Relaxed structures: Cd2ZnS2Se

Films of Cd2ZnS2Se with (010) faces were cut to different thicknesses. Each has the bulk's composition, and bare surfaces. Indices refer to the conventional cell of the ordered crystal (Imm2). The in-plane lattice was held at the bulk's, and all atoms relaxed.

The (010) surface of Cd2ZnS2Se (Imm2), 12.1 Å film, relaxed in PBEsol (GPAW):
12
Lattice="4.0616 0 0 0 5.7824 0 0 0 23.1557" pbc="T T F"
S 2.031 4.214 6.446
Cd 0 5.451 7.005
Zn 2.031 3.069 8.43
Se 0 1.689 8.592
S 2.031 4.332 10.423
Cd 0 0.037 10.658
Cd 2.031 2.928 12.498
S 0 1.441 12.733
Se 2.031 4.581 14.564
Zn 0 0.178 14.726
Cd 2.031 2.56 16.151
S 0 1.323 16.71
